Relaxed structures from a DFT study of interstitial Mg in Si (Fd-3m)

They can include metastable forms and reference structures, such as a clean host or a free molecule. Learned potentials proposed many of the starting structures, and made any amorphous part.

A periodic cell (MgSi54, charge +2), relaxed in r2SCAN:
55
Lattice="8.1665 -8.1665 0 8.1665 0 8.1665 0 -8.1665 8.1665" pbc="T T T"
Si 7.481 -6.128 2.045
Si 4.76 -3.407 2.045
Si 1.985 -0.737 1.975
Si 8.848 -10.208 3.429
Si 6.122 -7.484 3.405
Si 3.405 -4.767 3.406
Si 7.478 -8.842 4.756
Si 4.764 -6.125 4.755
Si 10.151 -6.137 4.765
Si 2.048 -3.41 4.756
Si 7.479 -3.41 4.763
Si 4.752 -0.735 4.765
Si 8.86 -12.911 6.148
Si 6.144 -10.197 6.149
Si 11.548 -10.222 6.149
Si 3.408 -7.481 6.12
Si 8.831 -7.509 6.149
Si 6.119 -4.769 6.12
Si 7.493 -11.564 7.495
Si 10.198 -8.857 7.495
Si 4.761 -8.838 7.474
Si 2.052 -6.127 7.475
Si 7.475 -6.122 7.475
Si 12.928 -6.127 7.543
Si 4.766 -3.413 7.475
Si 10.164 -3.358 7.521
Si 7.531 -0.724 7.521
Si 8.843 -15.627 8.841
Si 11.554 -12.917 8.842
Si 3.428 -10.212 8.841
Si 14.266 -10.204 8.841
Si 6.139 -7.502 8.841
Si 8.852 -4.791 8.84
Si 6.141 -12.914 8.864
Si 8.844 -10.21 8.864
Si 11.549 -7.506 8.864
Si 7.548 -3.342 10.137
Si 10.205 -11.57 10.209
Si 7.486 -8.849 10.21
Si 12.933 -8.844 10.212
Si 4.765 -6.125 10.153
Si 10.213 -6.122 10.212
Si 11.486 -15.735 11.494
Si 14.379 -12.845 11.489
Si 8.836 -12.92 11.562
Si 6.135 -10.218 11.563
Si 11.557 -10.201 11.561
Si 8.857 -7.499 11.561
Mg 12.93 -14.289 12.916
Si 12.941 -11.516 12.928
Si 10.217 -8.84 12.929
Si 7.541 -6.115 12.928
Si 8.847 -10.208 14.268
Si 14.354 -15.715 14.362
Si 11.505 -12.868 14.363

A periodic cell (MgSi54), relaxed in r2SCAN:
55
Lattice="8.1665 -8.1665 0 8.1665 0 8.1665 0 -8.1665 8.1665" pbc="T T T"
Si 7.474 -6.121 2.03
Si 4.765 -3.402 2.04
Si 2.047 -0.692 2.032
Si 8.859 -10.214 3.415
Si 6.119 -7.477 3.413
Si 3.4 -4.767 3.409
Si 7.53 -8.803 4.735
Si 10.272 -6.06 4.698
Si 4.748 -6.129 4.763
Si 2.039 -3.419 4.763
Si 7.474 -3.4 4.756
Si 4.768 -0.694 4.756
Si 8.839 -12.932 6.138
Si 11.563 -10.216 6.123
Si 3.401 -7.496 6.137
Si 8.906 -7.427 6.078
Si 6.117 -4.77 6.124
Si 6.211 -10.121 6.17
Si 10.232 -8.804 7.438
Si 1.958 -6.21 7.446
Si 7.529 -6.101 7.44
Si 7.494 -11.57 7.475
Si 4.763 -8.838 7.476
Si 12.938 -6.12 7.49
Si 4.74 -3.427 7.461
Si 10.215 -3.398 7.489
Si 7.427 -0.741 7.535
Si 11.489 -13.007 8.722
Si 8.801 -10.11 8.777
Si 6.223 -7.531 8.779
Si 8.804 -15.698 8.876
Si 6.127 -12.914 8.851
Si 14.227 -10.275 8.914
Si 3.419 -10.206 8.851
Si 11.565 -7.475 8.857
Si 8.859 -4.769 8.858
Si 10.045 -11.498 10.103
Si 4.84 -6.284 10.11
Si 7.491 -8.842 10.203
Si 12.906 -8.832 10.217
Si 10.204 -6.131 10.213
Si 7.503 -3.428 10.219
Mg 12.22 -12.277 10.917
Si 11.594 -15.672 11.562
Si 8.828 -12.906 11.56
Si 6.129 -10.205 11.567
Si 8.843 -7.493 11.579
Si 14.447 -13 11.67
Si 11.496 -10.054 11.665
Si 10.115 -8.808 12.998
Si 7.527 -6.219 12.999
Si 13.016 -11.492 13.064
Si 14.269 -15.697 14.339
Si 11.593 -12.909 14.321
Si 8.804 -10.232 14.339

A periodic cell (MgSi128, charge +2), relaxed in r2SCAN:
129
Lattice="10.8887 -10.8887 0 10.8887 0 10.8887 0 -10.8887 10.8887" pbc="T T T"
Si 4.757 -3.404 2.041
Si 2.04 -0.687 2.041
Si 10.208 -8.85 2.055
Si 7.483 -6.125 2.055
Si 11.568 -12.93 3.404
Si 8.845 -10.207 3.412
Si 6.126 -7.487 3.411
Si 3.403 -4.765 3.404
Si 4.698 -0.746 4.696
Si 10.209 -11.57 4.764
Si 12.917 -8.851 4.765
Si 7.485 -8.847 4.77
Si 4.763 -6.124 4.763
Si 10.205 -6.127 4.766
Si 2.042 -3.403 4.759
Si 7.482 -3.415 4.765
Si 11.584 -15.637 6.139
Si 8.847 -12.923 6.128
Si 14.276 -12.945 6.14
Si 6.124 -10.209 6.126
Si 11.561 -10.208 6.127
Si 3.41 -7.486 6.127
Si 8.846 -7.486 6.126
Si 6.124 -4.771 6.127
Si 10.208 -14.282 7.484
Si 7.487 -11.564 7.487
Si 12.919 -11.57 7.485
Si 4.769 -8.846 7.486
Si 10.202 -8.849 7.487
Si 15.596 -8.846 7.486
Si 2.052 -6.125 7.484
Si 7.484 -6.131 7.487
Si 12.916 -6.125 7.49
Si 4.763 -3.414 7.485
Si 10.207 -3.417 7.49
Si 7.487 -0.736 7.487
Si 6.128 -12.922 8.847
Si 3.411 -10.205 8.847
Si 8.848 -10.21 8.85
Si 6.123 -7.485 8.85
Si 11.56 -7.489 8.847
Si 8.844 -4.772 8.847
Si 11.585 -18.359 8.864
Si 14.29 -15.652 8.854
Si 8.862 -15.636 8.864
Si 11.569 -12.931 8.854
Si 16.997 -12.947 8.864
Si 14.275 -10.224 8.864
Si 10.212 -17.009 10.214
Si 7.484 -14.28 10.209
Si 12.929 -14.292 10.212
Si 4.764 -11.569 10.209
Si 10.208 -11.57 10.209
Si 15.646 -11.575 10.215
Si 2.053 -8.849 10.209
Si 7.486 -8.847 10.203
Si 12.918 -8.846 10.209
Si 4.763 -6.125 10.209
Si 10.208 -6.125 10.209
Si 7.487 -3.415 10.209
Si 12.929 -3.403 10.217
Si 18.374 -8.848 10.265
Si 15.584 -6.058 10.274
Si 10.276 -0.75 10.275
Si 11.584 -21.081 11.585
Si 8.863 -18.359 11.588
Si 14.29 -18.367 11.571
Si 17.005 -15.652 11.571
Si 6.141 -15.638 11.585
Si 11.571 -15.65 11.574
Si 3.405 -12.928 11.568
Si 8.853 -12.931 11.571
Si 14.287 -12.934 11.575
Si 19.718 -12.945 11.585
Si 6.127 -10.206 11.562
Si 11.569 -10.216 11.571
Si 16.997 -10.225 11.587
Si 8.845 -7.488 11.562
Si 14.276 -7.504 11.585
Si 11.566 -4.767 11.568
Si 12.93 -17.012 12.933
Si 10.21 -14.292 12.933
Si 15.65 -14.292 12.933
Si 7.483 -11.57 12.919
Si 12.929 -11.572 12.933
Si 18.376 -11.569 12.944
Si 4.763 -8.85 12.919
Si 10.208 -8.845 12.92
Si 15.652 -8.846 12.944
Si 7.488 -6.125 12.919
Si 12.932 -6.12 12.929
Si 10.213 -3.401 12.929
Si 14.273 -21.081 14.274
Si 11.569 -18.368 14.293
Si 16.997 -18.359 14.274
Si 8.853 -15.652 14.293
Si 14.288 -15.651 14.292
Si 19.72 -15.635 14.274
Si 6.14 -12.948 14.274
Si 11.57 -12.933 14.292
Si 17.006 -12.931 14.293
Si 8.862 -10.224 14.275
Si 14.29 -10.215 14.293
Si 11.586 -7.501 14.275
Si 7.485 -8.847 15.598
Si 10.273 -6.06 15.585
Si 15.649 -17.011 15.65
Si 12.93 -14.292 15.652
Si 18.378 -14.279 15.654
Si 10.211 -11.572 15.651
Si 15.654 -11.568 15.655
Si 12.942 -8.843 15.654
Si 16.93 -21.18 16.935
Si 19.818 -18.293 16.935
Si 14.271 -18.358 16.998
Si 11.568 -15.653 17.006
Si 16.996 -15.634 16.998
Si 8.863 -12.949 16.998
Si 14.291 -12.93 17.007
Si 11.587 -10.225 16.998
Mg 18.374 -19.736 18.371
Si 18.373 -16.958 18.375
Si 15.653 -14.278 18.379
Si 12.944 -11.569 18.379
Si 10.263 -8.848 18.376
Si 14.273 -15.635 19.719
Si 11.587 -12.948 19.719
Si 19.816 -21.179 19.821
Si 16.932 -18.295 19.82

A periodic cell (MgSi54, charge +2), relaxed in HSE06:
55
Lattice="8.1665 -8.1665 0 8.1665 0 8.1665 0 -8.1665 8.1665" pbc="T T T"
Si 7.478 -6.126 2.049
Si 4.764 -3.41 2.048
Si 1.973 -0.748 1.964
Si 8.848 -10.208 3.442
Si 6.118 -7.481 3.408
Si 3.409 -4.77 3.407
Si 7.474 -8.837 4.757
Si 4.764 -6.125 4.758
Si 10.156 -6.139 4.764
Si 2.053 -3.414 4.757
Si 7.475 -3.412 4.758
Si 4.75 -0.731 4.765
Si 8.858 -12.91 6.149
Si 6.144 -10.199 6.147
Si 3.409 -7.481 6.119
Si 8.834 -7.51 6.149
Si 6.119 -4.77 6.12
Si 11.546 -10.22 6.15
Si 7.492 -11.563 7.494
Si 10.198 -8.856 7.496
Si 4.765 -8.835 7.471
Si 2.055 -6.125 7.47
Si 7.473 -6.126 7.472
Si 12.929 -6.127 7.538
Si 4.763 -3.416 7.471
Si 10.153 -3.347 7.532
Si 7.542 -0.735 7.532
Si 8.843 -15.617 8.842
Si 11.554 -12.917 8.843
Si 3.438 -10.212 8.843
Si 14.256 -10.204 8.84
Si 6.138 -7.501 8.845
Si 8.851 -4.8 8.841
Si 6.141 -12.915 8.863
Si 8.845 -10.212 8.866
Si 11.55 -7.506 8.863
Si 7.559 -3.33 10.127
Si 10.207 -11.571 10.21
Si 7.486 -8.848 10.208
Si 12.931 -8.841 10.215
Si 4.764 -6.124 10.158
Si 10.216 -6.124 10.215
Si 11.478 -15.744 11.486
Si 14.387 -12.837 11.481
Si 8.839 -12.921 11.563
Si 6.134 -10.214 11.562
Si 11.558 -10.203 11.562
Si 8.853 -7.498 11.562
Mg 12.931 -14.29 12.914
Si 12.942 -11.521 12.928
Si 10.219 -8.837 12.925
Si 7.537 -6.113 12.929
Si 8.847 -10.209 14.257
Si 14.362 -15.723 14.369
Si 11.497 -12.862 14.369

A periodic cell (MgSi54, charge +1, net moment 1 μB), relaxed in HSE06:
55
Lattice="8.1665 -8.1665 0 8.1665 0 8.1665 0 -8.1665 8.1665" pbc="T T T"
Si 7.481 -6.129 2.036
Si 4.761 -3.406 2.037
Si 1.985 -0.738 1.971
Si 8.848 -10.208 3.432
Si 6.121 -7.485 3.402
Si 3.405 -4.767 3.401
Si 7.478 -8.843 4.758
Si 4.764 -6.125 4.753
Si 10.16 -6.128 4.765
Si 2.048 -3.409 4.758
Si 7.482 -3.406 4.758
Si 4.763 -0.727 4.766
Si 8.855 -12.919 6.146
Si 6.135 -10.201 6.147
Si 11.556 -10.219 6.148
Si 3.405 -7.484 6.12
Si 8.835 -7.502 6.148
Si 6.123 -4.766 6.12
Si 7.487 -11.569 7.493
Si 10.204 -8.852 7.494
Si 4.76 -8.84 7.475
Si 2.049 -6.128 7.476
Si 7.48 -6.12 7.476
Si 12.927 -6.129 7.509
Si 4.768 -3.409 7.476
Si 10.145 -3.334 7.515
Si 7.553 -0.745 7.515
Si 8.84 -15.633 8.841
Si 11.558 -12.919 8.846
Si 3.422 -10.214 8.842
Si 14.27 -10.2 8.842
Si 6.137 -7.498 8.845
Si 8.857 -4.785 8.84
Si 6.128 -12.927 8.857
Si 8.845 -10.21 8.863
Si 11.56 -7.496 8.859
Si 7.547 -3.342 10.135
Si 10.205 -11.569 10.211
Si 7.487 -8.849 10.211
Si 12.932 -8.845 10.204
Si 4.765 -6.125 10.16
Si 10.213 -6.123 10.203
Si 11.483 -15.737 11.504
Si 14.381 -12.843 11.499
Si 8.835 -12.924 11.566
Si 6.133 -10.219 11.567
Si 11.558 -10.199 11.566
Si 8.859 -7.496 11.566
Mg 12.932 -14.289 12.926
Si 12.927 -11.523 12.93
Si 10.214 -8.843 12.923
Si 7.534 -6.127 12.928
Si 8.848 -10.207 14.269
Si 14.36 -15.722 14.387
Si 11.496 -12.865 14.387

A periodic cell (MgSi54), relaxed in HSE06:
55
Lattice="8.1665 -8.1665 0 8.1665 0 8.1665 0 -8.1665 8.1665" pbc="T T T"
Si 7.479 -6.117 2.037
Si 4.766 -3.403 2.04
Si 2.05 -0.688 2.038
Si 8.856 -10.218 3.408
Si 6.115 -7.479 3.407
Si 3.402 -4.765 3.406
Si 7.532 -8.802 4.728
Si 10.268 -6.066 4.703
Si 4.753 -6.125 4.758
Si 2.043 -3.414 4.759
Si 7.477 -3.403 4.752
Si 4.764 -0.689 4.753
Si 8.841 -12.926 6.134
Si 11.57 -10.219 6.125
Si 3.408 -7.494 6.133
Si 8.9 -7.433 6.086
Si 6.114 -4.764 6.124
Si 6.222 -10.111 6.179
Si 10.239 -8.806 7.438
Si 1.951 -6.217 7.437
Si 7.527 -6.093 7.44
Si 7.492 -11.576 7.48
Si 4.758 -8.841 7.48
Si 12.93 -6.117 7.489
Si 4.736 -3.432 7.472
Si 10.218 -3.403 7.489
Si 7.433 -0.736 7.526
Si 11.478 -13.018 8.725
Si 8.791 -10.098 8.768
Si 6.235 -7.543 8.77
Si 8.803 -15.697 8.881
Si 6.124 -12.921 8.855
Si 14.231 -10.27 8.908
Si 3.413 -10.21 8.856
Si 11.57 -7.48 8.86
Si 8.855 -4.764 8.861
Si 10.046 -11.486 10.088
Si 4.854 -6.283 10.095
Si 7.487 -8.846 10.212
Si 12.901 -8.845 10.223
Si 10.209 -6.126 10.208
Si 7.49 -3.433 10.223
Mg 12.207 -12.292 10.931
Si 11.601 -15.659 11.556
Si 8.841 -12.9 11.556
Si 6.124 -10.208 11.573
Si 8.846 -7.489 11.57
Si 14.443 -13.011 11.681
Si 11.483 -10.059 11.675
Si 10.105 -8.798 13.005
Si 7.537 -6.229 13.006
Si 13.028 -11.479 13.064
Si 14.263 -15.694 14.339
Si 11.596 -12.903 14.31
Si 8.807 -10.24 14.337

A periodic cell (MgSi54, charge +2), relaxed in DD-RSH-CAM:
55
Lattice="8.1665 -8.1665 0 8.1665 0 8.1665 0 -8.1665 8.1665" pbc="T T T"
Si 7.477 -6.126 2.049
Si 4.764 -3.41 2.048
Si 1.971 -0.75 1.962
Si 8.848 -10.208 3.444
Si 6.117 -7.481 3.408
Si 3.409 -4.77 3.407
Si 7.473 -8.836 4.757
Si 4.764 -6.125 4.757
Si 10.157 -6.139 4.764
Si 2.054 -3.415 4.757
Si 7.475 -3.413 4.758
Si 4.75 -0.73 4.765
Si 8.858 -12.91 6.149
Si 6.144 -10.199 6.148
Si 3.409 -7.481 6.118
Si 8.834 -7.51 6.15
Si 6.119 -4.77 6.119
Si 11.546 -10.22 6.15
Si 7.492 -11.563 7.494
Si 10.198 -8.857 7.496
Si 4.765 -8.834 7.47
Si 2.056 -6.125 7.469
Si 7.472 -6.126 7.471
Si 12.928 -6.127 7.537
Si 4.763 -3.416 7.47
Si 10.152 -3.346 7.533
Si 7.544 -0.736 7.532
Si 8.843 -15.615 8.842
Si 11.554 -12.917 8.844
Si 3.439 -10.212 8.842
Si 14.254 -10.204 8.84
Si 6.137 -7.501 8.845
Si 8.851 -4.802 8.841
Si 6.141 -12.915 8.862
Si 8.845 -10.212 8.867
Si 11.55 -7.506 8.863
Si 7.561 -3.328 10.125
Si 10.208 -11.571 10.21
Si 7.486 -8.848 10.209
Si 12.93 -8.841 10.215
Si 4.764 -6.124 10.159
Si 10.216 -6.125 10.215
Si 11.477 -15.745 11.485
Si 14.388 -12.836 11.479
Si 8.839 -12.921 11.564
Si 6.134 -10.213 11.563
Si 11.558 -10.204 11.563
Si 8.852 -7.497 11.562
Mg 12.931 -14.29 12.914
Si 12.943 -11.523 12.928
Si 10.219 -8.837 12.924
Si 7.536 -6.112 12.929
Si 8.847 -10.209 14.256
Si 14.362 -15.724 14.37
Si 11.496 -12.861 14.37

A periodic cell (MgSi54, charge +1, net moment 1 μB), relaxed in DD-RSH-CAM:
55
Lattice="8.1665 -8.1665 0 8.1665 0 8.1665 0 -8.1665 8.1665" pbc="T T T"
Si 7.478 -6.127 2.04
Si 4.762 -3.408 2.04
Si 1.975 -0.748 1.965
Si 8.848 -10.208 3.443
Si 6.119 -7.483 3.403
Si 3.407 -4.768 3.404
Si 7.475 -8.839 4.758
Si 4.764 -6.125 4.753
Si 10.162 -6.131 4.763
Si 2.051 -3.413 4.759
Si 7.48 -3.408 4.754
Si 4.76 -0.726 4.764
Si 8.855 -12.917 6.149
Si 6.137 -10.2 6.146
Si 11.553 -10.218 6.149
Si 3.405 -7.482 6.119
Si 8.836 -7.503 6.148
Si 6.122 -4.767 6.119
Si 7.486 -11.566 7.492
Si 10.202 -8.854 7.495
Si 4.763 -8.835 7.472
Si 2.052 -6.126 7.473
Si 7.476 -6.124 7.472
Si 12.927 -6.129 7.511
Si 4.765 -3.413 7.472
Si 10.142 -3.333 7.524
Si 7.556 -0.747 7.524
Si 8.842 -15.624 8.844
Si 11.557 -12.918 8.848
Si 3.432 -10.212 8.843
Si 14.262 -10.202 8.841
Si 6.136 -7.497 8.848
Si 8.855 -4.796 8.841
Si 6.13 -12.925 8.858
Si 8.844 -10.211 8.865
Si 11.558 -7.498 8.86
Si 7.558 -3.332 10.126
Si 10.204 -11.568 10.211
Si 7.488 -8.85 10.211
Si 12.931 -8.844 10.206
Si 4.764 -6.124 10.162
Si 10.215 -6.125 10.207
Si 11.478 -15.743 11.495
Si 14.388 -12.837 11.49
Si 8.837 -12.924 11.567
Si 6.132 -10.217 11.567
Si 11.56 -10.201 11.567
Si 8.856 -7.495 11.567
Mg 12.932 -14.29 12.923
Si 12.931 -11.525 12.928
Si 10.216 -8.841 12.921
Si 7.533 -6.123 12.927
Si 8.848 -10.208 14.264
Si 14.365 -15.727 14.387
Si 11.492 -12.86 14.387

A periodic cell (MgSi54), relaxed in DD-RSH-CAM:
55
Lattice="8.1665 -8.1665 0 8.1665 0 8.1665 0 -8.1665 8.1665" pbc="T T T"
Si 7.479 -6.117 2.037
Si 4.765 -3.403 2.04
Si 2.05 -0.688 2.037
Si 8.856 -10.218 3.408
Si 6.115 -7.479 3.407
Si 3.402 -4.765 3.407
Si 7.533 -8.8 4.726
Si 10.269 -6.064 4.703
Si 4.753 -6.124 4.757
Si 2.043 -3.414 4.758
Si 7.477 -3.404 4.751
Si 4.764 -0.689 4.752
Si 8.842 -12.925 6.134
Si 11.57 -10.219 6.125
Si 3.409 -7.493 6.133
Si 8.901 -7.432 6.086
Si 6.114 -4.764 6.124
Si 6.225 -10.107 6.181
Si 10.241 -8.804 7.436
Si 1.948 -6.22 7.436
Si 7.528 -6.091 7.438
Si 7.491 -11.577 7.48
Si 4.757 -8.841 7.48
Si 12.93 -6.116 7.488
Si 4.736 -3.432 7.471
Si 10.218 -3.403 7.489
Si 7.433 -0.737 7.526
Si 11.477 -13.019 8.723
Si 8.791 -10.097 8.766
Si 6.236 -7.542 8.768
Si 8.802 -15.699 8.883
Si 6.124 -12.921 8.856
Si 14.23 -10.271 8.909
Si 3.413 -10.21 8.857
Si 11.57 -7.479 8.861
Si 8.856 -4.764 8.862
Si 10.047 -11.487 10.088
Si 4.853 -6.283 10.094
Si 7.486 -8.846 10.211
Si 12.902 -8.845 10.222
Si 10.21 -6.125 10.207
Si 7.49 -3.432 10.222
Mg 12.207 -12.292 10.931
Si 11.6 -15.659 11.557
Si 8.841 -12.901 11.557
Si 6.123 -10.209 11.573
Si 8.847 -7.488 11.57
Si 14.443 -13.01 11.682
Si 11.485 -10.06 11.676
Si 10.104 -8.798 13.007
Si 7.536 -6.23 13.008
Si 13.029 -11.478 13.066
Si 14.261 -15.695 14.341
Si 11.597 -12.903 14.312
Si 8.806 -10.241 14.339
